Relaxed structures from a DFT study of C on N's site in BN (P63/mmc)

They can include metastable forms and reference structures, such as a clean host or a free molecule. Learned potentials proposed many of the starting structures, and made any amorphous part.

A periodic cell (B48CN47, charge -1), relaxed in r2SCAN+rVV10 with forces of up to 0.23 eV/Å left:
96
Lattice="3.7508 -6.4965 6.5286 -7.5016 0 6.5286 -5.001 -8.662 0" pbc="T T T"
B -3.751 -9.382 1.636
N -6.252 -7.941 1.63
N -3.75 -7.941 1.63
B -2.501 -7.22 1.637
N -5.001 -5.774 1.631
N -2.5 -5.775 1.635
B -3.752 -5.054 1.638
B -1.25 -5.054 1.633
N -3.751 -3.609 1.633
N -1.25 -3.61 1.633
B -2.5 -2.888 1.635
B 0 -2.887 1.634
N -2.501 -1.444 1.632
N 0 -1.444 1.634
B -1.25 -0.72 1.637
B -5.001 -7.218 1.662
B -3.749 -12.27 4.894
N -4.996 -11.553 4.893
N -2.493 -11.559 4.893
B -7.501 -10.109 4.892
B -4.998 -10.101 4.891
B -2.494 -10.115 4.893
N -8.757 -9.383 4.894
N -6.263 -9.405 4.889
N -3.73 -9.408 4.89
N -1.24 -9.387 4.895
B -8.761 -7.936 4.893
B -6.266 -7.947 4.885
B -3.731 -7.948 4.89
B -1.236 -7.937 4.894
N -7.532 -7.216 4.889
C -4.999 -7.217 4.886
N -2.465 -7.219 4.893
N 0.016 -7.214 4.896
B -7.499 -5.773 4.89
B -5.001 -5.755 4.889
B -2.501 -5.776 4.894
B 0.002 -5.771 4.895
N 1.254 -5.052 4.894
N -6.266 -5.023 4.889
N -3.735 -5.027 4.892
N -1.243 -5.05 4.896
B -6.258 -3.599 4.893
B -3.745 -3.604 4.894
B -1.247 -3.607 4.894
N -5.002 -2.878 4.894
N -2.498 -2.886 4.894
B -5.001 -1.441 4.896
B -5.001 -7.218 8.133
B -3.749 -13.715 8.166
N -6.251 -12.272 8.159
N -3.751 -12.271 8.162
B -7.501 -11.549 8.157
B -4.999 -11.549 8.16
B -2.498 -11.55 8.166
N -10.002 -10.106 8.16
N -7.502 -10.106 8.159
N -5.001 -10.106 8.159
N -2.5 -10.106 8.162
B -8.751 -9.384 8.16
B -6.25 -9.382 8.156
B -3.75 -9.382 8.158
B -1.25 -9.384 8.162
N -8.752 -7.941 8.161
N -6.252 -7.941 8.163
N -3.75 -7.941 8.164
N -1.251 -7.94 8.161
B -7.5 -7.22 8.157
B -2.502 -7.219 8.156
B 0 -7.219 8.162
N -7.501 -5.775 8.159
N -5.001 -5.774 8.161
N -2.501 -5.775 8.158
N 0 -5.775 8.16
B -6.25 -5.054 8.155
B -3.752 -5.054 8.153
B -1.25 -5.053 8.158
N -6.251 -3.609 8.16
N -3.751 -3.609 8.159
B -5.001 -2.887 8.158
B -7.506 -14.434 11.426
N -8.754 -13.715 11.423
N -6.263 -13.712 11.424
B -8.749 -12.273 11.424
B -6.252 -12.269 11.423
N -7.501 -11.548 11.424
N -5.007 -11.543 11.421
B -7.499 -10.104 11.424
B -5.002 -10.103 11.423
N -6.249 -9.379 11.425
N -3.758 -9.371 11.424
B -6.245 -7.937 11.424
B -3.75 -7.934 11.425
N -4.997 -7.214 11.426
N -2.502 -7.213 11.426
B -5.002 -5.772 11.424

A periodic cell (B48CN47, charge +1), relaxed in r2SCAN+rVV10 with forces of up to 0.23 eV/Å left:
96
Lattice="3.7508 -6.4965 6.5286 -7.5016 0 6.5286 -5.001 -8.662 0" pbc="T T T"
B -2.5 -7.219 1.643
N -5.001 -5.774 1.645
N -2.501 -5.776 1.636
B -3.75 -5.054 1.633
B -1.252 -5.053 1.629
N -3.751 -3.609 1.624
N -1.25 -3.609 1.633
B -2.5 -2.886 1.631
B 0.002 -2.888 1.642
N -2.501 -1.444 1.64
B -3.748 -9.384 1.653
N -6.252 -7.941 1.667
N -3.75 -7.94 1.662
B -5 -7.217 1.661
N 0 -1.443 1.658
B -1.252 -0.722 1.655
B -3.745 -12.273 4.897
N -2.492 -11.56 4.899
N -5 -11.545 4.894
B -7.514 -10.114 4.891
B -4.998 -10.108 4.892
B -2.478 -10.125 4.896
N -8.758 -9.382 4.893
N -6.267 -9.4 4.888
N -3.726 -9.405 4.891
N -1.238 -9.389 4.894
B -6.313 -7.971 4.883
B -3.684 -7.975 4.888
B -8.776 -7.939 4.893
B -1.219 -7.946 4.893
N -7.531 -7.221 4.89
C -4.999 -7.218 4.883
N -2.465 -7.225 4.892
N 0.017 -7.216 4.891
B -7.507 -5.769 4.892
B -2.494 -5.774 4.893
B 0.006 -5.776 4.894
B -5.003 -5.702 4.886
N -1.252 -5.052 4.894
N -6.26 -5.021 4.889
N -3.742 -5.026 4.891
N 1.25 -5.05 4.896
B -6.262 -3.582 4.891
B -3.748 -3.59 4.893
B -1.253 -3.604 4.894
N -5.002 -2.877 4.89
N -2.502 -2.884 4.893
B -5.01 -1.435 4.893
N -5.001 -10.106 8.146
B -6.253 -9.384 8.145
B -3.748 -9.384 8.145
N -6.252 -7.941 8.131
N -3.75 -7.941 8.134
B -7.502 -7.221 8.148
B -5.001 -7.217 8.134
B -2.5 -7.217 8.145
N -7.502 -5.775 8.15
N -5.001 -5.774 8.146
N -2.501 -5.775 8.148
B -3.751 -13.714 8.179
N -6.251 -12.271 8.159
N -3.75 -12.271 8.173
B -5 -11.551 8.16
B -7.502 -11.55 8.159
B -2.499 -11.549 8.165
N -10.002 -10.106 8.168
N -7.502 -10.106 8.158
N -2.5 -10.106 8.154
B -8.752 -9.385 8.164
B -1.251 -9.385 8.152
N -8.752 -7.941 8.163
N -1.25 -7.941 8.152
B 0.001 -7.219 8.162
N -0.001 -5.775 8.166
B -6.25 -5.051 8.154
B -3.75 -5.053 8.151
B -1.251 -5.053 8.159
N -6.251 -3.609 8.166
N -3.751 -3.61 8.157
B -5 -2.887 8.165
B -7.511 -14.433 11.43
N -8.756 -13.715 11.435
N -6.264 -13.714 11.428
B -8.745 -12.276 11.431
B -6.253 -12.273 11.427
N -7.497 -11.551 11.428
N -4.998 -11.548 11.423
B -7.489 -10.11 11.424
B -4.999 -10.1 11.421
N -6.244 -9.381 11.42
N -3.756 -9.369 11.419
B -6.241 -7.939 11.418
B -3.751 -7.93 11.419
N -4.997 -7.213 11.416
N -2.502 -7.211 11.425
B -5.003 -5.773 11.425

A periodic cell (B48CN47, net moment 1 μB), relaxed in r2SCAN+rVV10 with forces of up to 0.20 eV/Å left:
96
Lattice="3.7508 -6.4965 6.5286 -7.5016 0 6.5286 -5.001 -8.662 0" pbc="T T T"
B -3.75 -9.384 1.64
N -6.252 -7.94 1.644
N -3.75 -7.941 1.643
B -5.001 -7.218 1.644
B -2.5 -7.219 1.638
N -5.001 -5.774 1.639
N -2.501 -5.775 1.638
B -3.75 -5.053 1.636
B -1.25 -5.053 1.633
N -3.751 -3.609 1.633
N -1.25 -3.609 1.635
B -2.5 -2.887 1.634
B 0.001 -2.887 1.636
N -2.501 -1.444 1.636
N 0 -1.444 1.642
B -1.25 -0.722 1.64
B -3.748 -12.272 4.894
N -2.492 -11.56 4.894
N -4.998 -11.548 4.894
B -7.512 -10.112 4.893
B -4.998 -10.105 4.892
B -2.483 -10.122 4.893
N -8.759 -9.382 4.893
N -6.267 -9.403 4.891
N -3.727 -9.407 4.892
N -1.239 -9.387 4.893
B -6.299 -7.965 4.89
B -3.699 -7.968 4.891
B -8.772 -7.939 4.893
B -1.226 -7.943 4.893
N -7.531 -7.22 4.891
C -4.999 -7.217 4.888
N -2.466 -7.223 4.893
N 0.016 -7.215 4.894
B -7.503 -5.771 4.893
B -2.497 -5.774 4.893
B 0.005 -5.773 4.895
B -5.001 -5.717 4.89
N -1.247 -5.052 4.894
N 1.253 -5.051 4.895
N -6.261 -5.021 4.892
N -3.74 -5.025 4.893
B -6.26 -3.587 4.893
B -3.747 -3.592 4.894
B -1.249 -3.608 4.894
N -5.003 -2.877 4.893
N -2.498 -2.885 4.894
B -5.007 -1.438 4.894
N -3.75 -7.941 8.149
B -5.001 -7.218 8.149
B -3.751 -13.715 8.167
N -6.251 -12.272 8.157
N -3.751 -12.271 8.166
B -7.501 -11.549 8.158
B -5.001 -11.55 8.16
B -2.5 -11.549 8.165
N -10.002 -10.106 8.164
N -7.502 -10.106 8.157
N -5.001 -10.106 8.154
N -2.5 -10.106 8.159
B -8.752 -9.384 8.161
B -6.251 -9.384 8.154
B -3.75 -9.384 8.155
B -1.25 -9.384 8.159
N -8.752 -7.941 8.162
N -6.252 -7.941 8.15
N -1.25 -7.941 8.157
B -7.501 -7.219 8.156
B -2.5 -7.218 8.153
B 0 -7.219 8.161
N -7.502 -5.775 8.156
N -5.002 -5.774 8.152
N -2.501 -5.775 8.151
N 0 -5.775 8.161
B -6.251 -5.052 8.157
B -3.751 -5.053 8.154
B -1.25 -5.053 8.157
N -6.251 -3.609 8.162
N -3.751 -3.609 8.156
B -5 -2.887 8.161
B -7.508 -14.434 11.424
N -8.753 -13.715 11.425
N -6.263 -13.711 11.424
B -8.746 -12.275 11.424
B -6.252 -12.269 11.423
N -7.499 -11.549 11.423
N -5.001 -11.547 11.423
B -7.494 -10.107 11.423
B -5 -10.102 11.423
N -6.247 -9.382 11.423
N -3.757 -9.37 11.423
B -6.243 -7.939 11.423
B -3.753 -7.932 11.424
N -4.999 -7.213 11.423
N -2.504 -7.213 11.424
B -5.001 -5.772 11.424

A periodic cell (B100CN99, charge -1), relaxed in r2SCAN+rVV10 with forces of up to 0.12 eV/Å left:
200
Lattice="12.5026 0 0 6.2513 10.8276 0 0 0 13.0573" pbc="T T T"
N 1.251 0.721 1.624
N 3.751 0.721 1.63
N 6.251 0.721 1.63
N 8.751 0.721 1.63
N 11.251 0.721 1.624
B 2.498 1.442 1.634
B 5 1.442 1.633
B 7.502 1.443 1.633
B 10.004 1.442 1.634
N 2.5 2.887 1.632
N 5.001 2.887 1.632
N 7.502 2.887 1.632
N 10.002 2.887 1.632
N 12.503 2.889 1.624
B 3.749 3.608 1.634
B 6.251 3.608 1.634
B 8.753 3.608 1.634
B 11.254 3.608 1.633
B 13.751 3.608 1.634
N 3.75 5.053 1.631
N 6.251 5.053 1.632
N 8.752 5.053 1.631
N 11.253 5.053 1.629
N 13.752 5.053 1.63
B 5 5.775 1.633
B 7.502 5.775 1.633
B 10.003 5.774 1.633
B 12.502 5.774 1.632
B 15.002 5.774 1.633
N 5 7.218 1.631
N 7.502 7.218 1.631
N 10.003 7.219 1.63
N 12.503 7.219 1.629
N 15.002 7.219 1.63
B 6.251 7.942 1.634
B 8.752 7.941 1.633
B 11.253 7.94 1.631
B 13.752 7.94 1.631
B 16.253 7.941 1.633
N 6.251 9.384 1.632
N 8.752 9.384 1.63
N 11.253 9.384 1.629
N 13.752 9.384 1.629
N 16.253 9.384 1.63
B 7.501 10.108 1.634
B 10.002 10.106 1.632
B 12.502 10.105 1.631
B 15.003 10.106 1.632
B 17.504 10.108 1.634
B 12.502 1.443 1.656
B 1.266 0.716 4.894
B 3.759 0.725 4.898
B 6.253 0.727 4.898
B 8.747 0.728 4.897
B 11.24 0.715 4.892
N 2.533 1.446 4.896
N 5.009 1.446 4.898
N 7.495 1.448 4.898
N 9.974 1.447 4.895
C 12.504 1.446 4.891
B 2.502 2.889 4.897
B 5.004 2.89 4.898
B 7.5 2.891 4.898
B 10.002 2.89 4.896
B 12.504 2.906 4.894
N 3.76 3.615 4.898
N 6.251 3.615 4.898
N 8.744 3.616 4.897
N 11.237 3.636 4.895
N 13.77 3.637 4.896
B 3.753 5.055 4.898
B 6.252 5.055 4.898
B 8.75 5.056 4.898
B 11.246 5.059 4.897
B 13.759 5.06 4.897
N 5.004 5.775 4.898
N 7.499 5.776 4.898
N 9.997 5.782 4.897
N 12.502 5.783 4.897
N 15.009 5.782 4.898
B 5.003 7.219 4.898
B 7.503 7.218 4.898
B 10 7.218 4.897
B 12.504 7.219 4.897
B 15.006 7.219 4.897
N 6.253 7.933 4.897
N 8.755 7.936 4.898
N 11.253 7.94 4.897
N 13.754 7.942 4.897
N 16.252 7.934 4.897
B 6.253 9.386 4.896
B 8.755 9.379 4.897
B 11.255 9.384 4.898
B 13.755 9.386 4.897
B 16.253 9.378 4.897
N 7.518 10.081 4.896
N 10.012 10.103 4.898
N 12.505 10.109 4.898
N 14.999 10.105 4.897
N 17.49 10.081 4.895
B 12.502 1.443 8.133
N 1.251 0.721 8.163
N 3.751 0.721 8.158
N 6.251 0.721 8.157
N 8.751 0.721 8.157
N 11.251 0.721 8.163
B 2.498 1.442 8.154
B 5 1.442 8.155
B 7.502 1.442 8.155
B 10.004 1.442 8.153
N 2.5 2.887 8.156
N 5.001 2.887 8.157
N 7.501 2.887 8.157
N 10.002 2.887 8.155
N 12.502 2.888 8.163
B 3.749 3.608 8.154
B 6.251 3.608 8.155
B 8.753 3.608 8.153
B 11.254 3.608 8.153
B 13.751 3.608 8.154
N 3.75 5.053 8.157
N 6.251 5.053 8.157
N 8.752 5.053 8.156
N 11.252 5.053 8.157
N 13.752 5.053 8.157
B 5 5.775 8.155
B 7.502 5.775 8.155
B 10.003 5.774 8.154
B 12.502 5.774 8.155
B 15.002 5.774 8.154
N 5 7.218 8.156
N 7.502 7.218 8.157
N 10.003 7.219 8.157
N 12.502 7.219 8.157
N 15.002 7.218 8.157
B 6.251 7.941 8.154
B 8.752 7.941 8.155
B 11.253 7.94 8.155
B 13.752 7.94 8.155
B 16.253 7.941 8.154
N 6.251 9.383 8.155
N 8.752 9.384 8.157
N 11.253 9.383 8.158
N 13.752 9.383 8.157
N 16.253 9.383 8.157
B 7.501 10.108 8.154
B 10.002 10.105 8.155
B 12.502 10.105 8.155
B 15.003 10.105 8.155
B 17.504 10.108 8.153
B 1.25 0.722 11.427
B 3.75 0.722 11.427
B 6.251 0.722 11.428
B 8.752 0.722 11.427
B 11.253 0.722 11.427
N 2.501 1.444 11.428
N 5.001 1.444 11.428
N 7.501 1.444 11.428
N 10.002 1.444 11.428
N 12.502 1.444 11.427
B 2.5 2.887 11.427
B 5.001 2.887 11.428
B 7.502 2.887 11.428
B 10.002 2.887 11.427
B 12.503 2.887 11.427
N 3.751 3.609 11.428
N 6.251 3.609 11.428
N 8.752 3.609 11.428
N 11.252 3.609 11.427
N 13.753 3.609 11.427
B 3.751 5.053 11.428
B 6.251 5.053 11.428
B 8.752 5.053 11.428
B 11.252 5.052 11.427
B 13.753 5.052 11.427
N 5.001 5.774 11.428
N 7.501 5.774 11.428
N 10.002 5.774 11.427
N 12.502 5.774 11.427
N 15.003 5.774 11.427
B 5.001 7.218 11.427
B 7.501 7.218 11.427
B 10.002 7.218 11.427
B 12.503 7.218 11.426
B 15.003 7.218 11.427
N 6.251 7.94 11.428
N 8.751 7.94 11.427
N 11.252 7.94 11.427
N 13.753 7.94 11.427
N 16.253 7.94 11.427
B 6.251 9.384 11.427
B 8.751 9.384 11.427
B 11.252 9.384 11.427
B 13.753 9.384 11.427
B 16.254 9.384 11.427
N 7.501 10.105 11.427
N 10.002 10.106 11.427
N 12.502 10.106 11.427
N 15.003 10.106 11.427
N 17.503 10.105 11.427

A periodic cell (B100CN99, charge +1), relaxed in r2SCAN+rVV10:
200
Lattice="12.5026 0 0 6.2513 10.8276 0 0 0 13.0573" pbc="T T T"
N 3.751 0.722 1.637
N 6.251 0.722 1.627
N 8.752 0.722 1.629
N 11.252 0.722 1.643
B 2.502 1.443 1.646
B 5.001 1.444 1.632
B 7.502 1.444 1.628
B 10.001 1.443 1.636
N 5.001 2.888 1.639
N 7.502 2.888 1.635
N 10.002 2.888 1.645
B 3.752 3.61 1.64
B 6.252 3.609 1.635
B 8.751 3.61 1.637
B 11.252 3.611 1.644
B 13.753 3.611 1.646
N 3.751 5.053 1.638
N 6.251 5.053 1.639
N 8.752 5.053 1.638
N 11.252 5.053 1.638
N 13.753 5.053 1.637
B 5.001 5.776 1.634
B 7.502 5.775 1.635
B 10.002 5.776 1.633
B 12.503 5.775 1.632
B 15.003 5.775 1.632
N 5.001 7.219 1.633
N 7.501 7.219 1.637
N 10.002 7.218 1.63
N 12.503 7.218 1.629
N 15.003 7.218 1.627
B 6.251 7.939 1.636
B 8.752 7.94 1.633
B 11.252 7.94 1.628
B 13.753 7.941 1.625
B 16.253 7.94 1.628
N 6.251 9.384 1.644
N 8.752 9.384 1.638
N 11.252 9.384 1.629
N 13.753 9.384 1.624
N 16.253 9.384 1.629
B 7.502 10.104 1.643
B 10.003 10.106 1.632
B 12.503 10.106 1.625
B 15.003 10.106 1.625
B 17.502 10.105 1.635
N 1.251 0.721 1.656
B 12.502 1.443 1.652
N 2.5 2.887 1.651
N 12.502 2.888 1.657
B 1.318 0.685 4.898
B 3.779 0.717 4.902
B 6.253 0.722 4.904
B 8.728 0.721 4.902
B 11.188 0.687 4.897
N 2.533 1.438 4.901
N 5.013 1.446 4.904
N 7.492 1.448 4.904
N 9.974 1.441 4.901
C 12.505 1.446 4.897
B 2.509 2.892 4.902
B 5.006 2.888 4.904
B 7.496 2.89 4.904
B 9.994 2.896 4.902
B 12.502 2.965 4.898
N 3.751 3.611 4.903
N 6.25 3.614 4.904
N 8.751 3.612 4.903
N 11.242 3.639 4.901
N 13.763 3.638 4.901
B 3.75 5.06 4.903
B 6.249 5.058 4.904
B 8.748 5.062 4.903
B 11.243 5.079 4.902
B 13.76 5.078 4.902
N 4.998 5.779 4.904
N 7.498 5.778 4.904
N 9.995 5.785 4.904
N 12.502 5.784 4.902
N 15.007 5.785 4.904
B 4.997 7.22 4.903
B 7.505 7.218 4.903
B 10.006 7.222 4.903
B 12.504 7.228 4.902
B 15.002 7.222 4.903
N 6.251 7.944 4.903
N 8.757 7.933 4.904
N 11.255 7.941 4.903
N 13.752 7.943 4.903
N 16.248 7.936 4.903
B 6.253 9.379 4.901
B 8.772 9.367 4.903
B 11.263 9.38 4.903
B 13.749 9.383 4.903
B 16.238 9.37 4.902
N 7.524 10.084 4.901
N 10.014 10.101 4.903
N 12.505 10.107 4.904
N 14.997 10.106 4.903
N 17.486 10.087 4.901
N 1.25 0.721 8.132
N 3.751 0.722 8.148
N 11.252 0.722 8.141
B 2.502 1.442 8.141
B 10.001 1.443 8.149
B 12.502 1.443 8.134
N 2.5 2.887 8.134
N 5 2.888 8.148
N 10.002 2.888 8.14
N 12.502 2.888 8.127
B 3.752 3.61 8.146
B 8.751 3.61 8.149
B 11.251 3.611 8.14
B 13.753 3.611 8.138
N 3.751 5.053 8.146
N 6.251 5.053 8.147
N 8.752 5.053 8.147
N 11.252 5.053 8.145
N 13.753 5.053 8.145
B 7.502 5.775 8.15
N 7.501 7.218 8.147
B 6.251 7.939 8.149
N 6.251 9.384 8.141
N 8.752 9.384 8.147
B 7.502 10.104 8.143
B 17.502 10.105 8.149
N 6.251 0.722 8.157
N 8.752 0.722 8.155
B 5.001 1.444 8.154
B 7.501 1.444 8.157
N 7.502 2.888 8.152
B 6.251 3.609 8.152
B 5 5.775 8.151
B 10.002 5.776 8.151
B 12.502 5.775 8.151
B 15.003 5.775 8.152
N 5.001 7.218 8.151
N 10.002 7.218 8.152
N 12.502 7.218 8.153
N 15.003 7.218 8.155
B 8.752 7.94 8.152
B 11.252 7.94 8.156
B 13.753 7.941 8.158
B 16.253 7.94 8.156
N 11.252 9.384 8.155
N 13.753 9.384 8.159
N 16.253 9.384 8.154
B 10.002 10.106 8.153
B 12.503 10.106 8.159
B 15.003 10.106 8.159
B 1.251 0.722 11.431
B 3.751 0.722 11.431
B 6.251 0.722 11.431
B 8.751 0.722 11.431
B 11.251 0.721 11.431
N 2.5 1.444 11.431
N 5.001 1.444 11.431
N 7.501 1.444 11.431
N 10.002 1.444 11.431
N 12.503 1.444 11.431
B 2.501 2.888 11.431
B 5.001 2.887 11.431
B 7.501 2.887 11.431
B 10.002 2.888 11.431
B 12.503 2.889 11.431
N 3.751 3.609 11.431
N 6.251 3.609 11.431
N 8.752 3.609 11.431
N 11.252 3.609 11.43
N 13.753 3.609 11.431
B 3.751 5.053 11.431
B 6.251 5.053 11.431
B 8.752 5.053 11.431
B 11.252 5.053 11.43
B 13.753 5.053 11.43
N 5.001 5.775 11.431
N 7.501 5.775 11.431
N 10.002 5.775 11.43
N 12.502 5.775 11.429
N 15.003 5.775 11.43
B 5.001 7.218 11.43
B 7.502 7.218 11.43
B 10.002 7.218 11.43
B 12.503 7.219 11.429
B 15.003 7.218 11.43
N 6.251 7.94 11.431
N 8.752 7.94 11.43
N 11.252 7.94 11.429
N 13.753 7.94 11.429
N 16.253 7.94 11.43
B 6.251 9.384 11.43
B 8.752 9.384 11.43
B 11.252 9.384 11.43
B 13.753 9.384 11.43
B 16.253 9.384 11.43
N 7.501 10.106 11.431
N 10.002 10.106 11.43
N 12.502 10.106 11.43
N 15.003 10.106 11.43
N 17.504 10.106 11.43

A periodic cell (B100CN99, net moment 1 μB), relaxed in r2SCAN+rVV10:
200
Lattice="12.5026 0 0 6.2513 10.8276 0 0 0 13.0573" pbc="T T T"
N 1.25 0.722 1.636
N 3.751 0.722 1.633
N 6.251 0.722 1.631
N 8.752 0.722 1.632
N 11.252 0.722 1.636
B 2.5 1.443 1.637
B 5.001 1.443 1.632
B 7.501 1.443 1.632
B 10.002 1.443 1.636
B 12.502 1.444 1.64
N 2.5 2.887 1.636
N 5.001 2.887 1.632
N 7.502 2.887 1.632
N 10.002 2.887 1.636
N 12.502 2.888 1.636
B 3.75 3.609 1.633
B 6.251 3.609 1.632
B 8.752 3.609 1.633
B 11.252 3.609 1.636
B 13.752 3.609 1.636
N 3.75 5.053 1.632
N 6.251 5.053 1.632
N 8.752 5.053 1.632
N 11.252 5.053 1.632
N 13.753 5.053 1.632
B 5.001 5.775 1.632
B 7.501 5.775 1.632
B 10.002 5.775 1.632
B 12.502 5.775 1.632
B 15.003 5.775 1.632
N 5.001 7.218 1.632
N 7.501 7.218 1.632
N 10.002 7.218 1.63
N 12.502 7.218 1.631
N 15.003 7.218 1.63
B 6.251 7.94 1.633
B 8.752 7.94 1.632
B 11.252 7.94 1.631
B 13.753 7.94 1.631
B 16.253 7.94 1.632
N 6.251 9.384 1.636
N 8.752 9.384 1.632
N 11.252 9.384 1.631
N 13.753 9.384 1.63
N 16.253 9.384 1.632
B 7.501 10.106 1.637
B 10.002 10.106 1.632
B 12.502 10.106 1.631
B 15.003 10.106 1.632
B 17.503 10.106 1.636
B 1.302 0.695 4.896
B 3.771 0.722 4.898
B 6.251 0.722 4.898
B 8.732 0.72 4.898
B 11.2 0.694 4.895
N 2.53 1.44 4.897
N 5.011 1.446 4.899
N 7.492 1.445 4.899
N 9.971 1.439 4.897
C 12.503 1.446 4.894
B 2.502 2.89 4.897
B 5.003 2.89 4.898
B 7.501 2.889 4.898
B 10.002 2.89 4.897
B 12.503 2.95 4.896
N 3.751 3.612 4.899
N 6.253 3.611 4.899
N 8.752 3.611 4.899
N 11.243 3.642 4.897
N 13.762 3.642 4.897
B 3.753 5.057 4.898
B 6.253 5.055 4.899
B 8.753 5.057 4.898
B 11.247 5.075 4.898
B 13.761 5.075 4.898
N 5.004 5.776 4.899
N 7.502 5.777 4.899
N 9.998 5.786 4.898
N 12.504 5.787 4.898
N 15.009 5.785 4.899
B 5.001 7.218 4.898
B 7.503 7.219 4.898
B 10.004 7.222 4.898
B 12.503 7.226 4.898
B 15.003 7.221 4.898
N 6.251 7.942 4.898
N 8.757 7.934 4.898
N 11.254 7.944 4.898
N 13.753 7.942 4.898
N 16.249 7.933 4.898
B 6.251 9.385 4.897
B 8.764 9.371 4.898
B 11.255 9.385 4.898
B 13.749 9.383 4.898
B 16.241 9.37 4.897
N 7.522 10.085 4.897
N 10.009 10.104 4.898
N 12.502 10.106 4.899
N 14.995 10.102 4.898
N 17.483 10.085 4.897
N 1.25 0.722 8.154
N 3.75 0.722 8.157
N 6.251 0.722 8.158
N 8.752 0.722 8.158
N 11.252 0.722 8.155
B 2.5 1.443 8.154
B 5.001 1.443 8.158
B 7.501 1.443 8.158
B 10.002 1.443 8.155
B 12.502 1.444 8.151
N 2.5 2.887 8.154
N 5.001 2.887 8.158
N 7.502 2.887 8.158
N 10.002 2.887 8.154
N 12.502 2.887 8.154
B 3.75 3.609 8.157
B 6.251 3.609 8.158
B 8.752 3.609 8.157
B 11.252 3.609 8.154
B 13.752 3.609 8.154
N 3.75 5.053 8.157
N 6.251 5.053 8.158
N 8.752 5.053 8.157
N 11.252 5.053 8.157
N 13.753 5.053 8.157
B 5.001 5.775 8.158
B 7.501 5.775 8.158
B 10.002 5.775 8.157
B 12.502 5.774 8.157
B 15.003 5.775 8.157
N 5.001 7.218 8.158
N 7.501 7.218 8.157
N 10.002 7.218 8.158
N 12.502 7.218 8.158
N 15.003 7.218 8.158
B 6.251 7.94 8.157
B 8.752 7.94 8.158
B 11.252 7.94 8.158
B 13.753 7.94 8.158
B 16.253 7.94 8.158
N 6.251 9.384 8.154
N 8.752 9.384 8.157
N 11.252 9.384 8.158
N 13.752 9.384 8.158
N 16.253 9.384 8.157
B 7.501 10.106 8.154
B 10.002 10.106 8.157
B 12.502 10.106 8.158
B 15.003 10.106 8.158
B 17.503 10.106 8.155
B 1.25 0.722 11.427
B 3.751 0.722 11.427
B 6.251 0.722 11.427
B 8.752 0.722 11.427
B 11.252 0.722 11.427
N 2.5 1.444 11.428
N 5.001 1.444 11.428
N 7.501 1.444 11.428
N 10.002 1.444 11.428
N 12.502 1.444 11.427
B 2.501 2.887 11.427
B 5.001 2.887 11.428
B 7.502 2.887 11.428
B 10.002 2.887 11.427
B 12.502 2.887 11.427
N 3.751 3.609 11.428
N 6.251 3.609 11.428
N 8.752 3.609 11.428
N 11.252 3.609 11.427
N 13.753 3.609 11.427
B 3.751 5.053 11.427
B 6.251 5.053 11.427
B 8.752 5.053 11.427
B 11.252 5.053 11.427
B 13.753 5.053 11.427
N 5.001 5.775 11.428
N 7.501 5.775 11.428
N 10.002 5.775 11.427
N 12.502 5.774 11.427
N 15.003 5.775 11.427
B 5.001 7.218 11.427
B 7.501 7.218 11.427
B 10.002 7.218 11.427
B 12.502 7.218 11.427
B 15.003 7.218 11.427
N 6.251 7.94 11.428
N 8.752 7.94 11.427
N 11.252 7.94 11.427
N 13.753 7.94 11.427
N 16.253 7.94 11.427
B 6.251 9.384 11.427
B 8.752 9.384 11.427
B 11.252 9.384 11.427
B 13.753 9.384 11.427
B 16.253 9.384 11.427
N 7.501 10.106 11.427
N 10.002 10.106 11.427
N 12.502 10.106 11.427
N 15.003 10.106 11.427
N 17.503 10.106 11.427

A periodic cell (B48CN47, charge +1), relaxed in HSE06:
96
Lattice="3.7508 -6.4965 6.5286 -7.5016 0 6.5286 -5.001 -8.662 0" pbc="T T T"
B -2.499 -7.218 1.644
N -2.501 -5.775 1.639
B -3.75 -5.052 1.637
B -1.251 -5.052 1.629
N -3.751 -3.609 1.628
N -1.25 -3.609 1.635
B -2.501 -2.887 1.633
B 0.001 -2.888 1.641
N -2.5 -1.444 1.641
B -3.749 -9.385 1.653
N -6.252 -7.941 1.669
N -3.751 -7.94 1.664
B -5 -7.218 1.657
N -5.001 -5.774 1.652
N 0 -1.443 1.657
B -1.251 -0.724 1.655
B -3.747 -12.271 4.896
N -2.492 -11.564 4.899
N -5.002 -11.541 4.895
B -7.521 -10.115 4.893
B -4.996 -10.109 4.892
B -2.47 -10.132 4.896
N -8.762 -9.383 4.894
N -6.27 -9.401 4.891
N -3.721 -9.408 4.892
N -1.235 -9.39 4.894
B -6.332 -7.983 4.888
B -3.661 -7.99 4.889
B -1.211 -7.95 4.892
B -8.784 -7.942 4.895
N -7.532 -7.224 4.893
C -4.997 -7.218 4.887
N -2.462 -7.229 4.891
N 0.018 -7.214 4.891
B -7.506 -5.768 4.893
B -2.492 -5.774 4.892
B 0.005 -5.774 4.894
B -5.002 -5.678 4.889
N -1.255 -5.052 4.893
N -6.258 -5.017 4.891
N -3.743 -5.024 4.891
N 1.247 -5.047 4.896
B -6.264 -3.574 4.892
B -3.749 -3.584 4.893
B -1.252 -3.605 4.894
N -5.003 -2.876 4.892
N -2.501 -2.884 4.894
B -5.015 -1.434 4.894
N -5.001 -10.105 8.144
B -6.253 -9.385 8.144
B -3.749 -9.385 8.143
N -6.252 -7.94 8.129
N -3.75 -7.941 8.127
B -7.503 -7.219 8.147
B -5.001 -7.217 8.136
B -2.499 -7.218 8.142
N -7.502 -5.775 8.147
N -5.001 -5.775 8.138
N -2.5 -5.775 8.144
B -3.749 -5.052 8.148
B -3.752 -13.714 8.178
N -6.251 -12.271 8.157
N -3.751 -12.271 8.173
B -5.002 -11.55 8.159
B -7.502 -11.55 8.157
B -2.501 -11.549 8.167
N -10.002 -10.106 8.17
N -7.502 -10.106 8.155
N -2.501 -10.106 8.153
B -8.752 -9.385 8.163
B -1.25 -9.384 8.152
N -8.752 -7.941 8.162
N -1.25 -7.941 8.151
B 0.001 -7.219 8.161
N 0 -5.775 8.166
B -6.251 -5.051 8.151
B -1.25 -5.053 8.157
N -6.251 -3.609 8.164
N -3.751 -3.61 8.156
B -5 -2.888 8.164
B -7.514 -14.43 11.428
N -8.759 -13.715 11.432
N -6.265 -13.713 11.428
B -8.742 -12.277 11.429
B -6.252 -12.273 11.427
N -7.494 -11.551 11.428
N -4.994 -11.552 11.424
B -7.485 -10.111 11.424
B -4.998 -10.103 11.422
N -6.241 -9.382 11.42
N -3.758 -9.367 11.42
B -6.24 -7.94 11.42
B -3.754 -7.928 11.421
N -4.999 -7.212 11.418
N -2.505 -7.208 11.424
B -5.006 -5.772 11.425
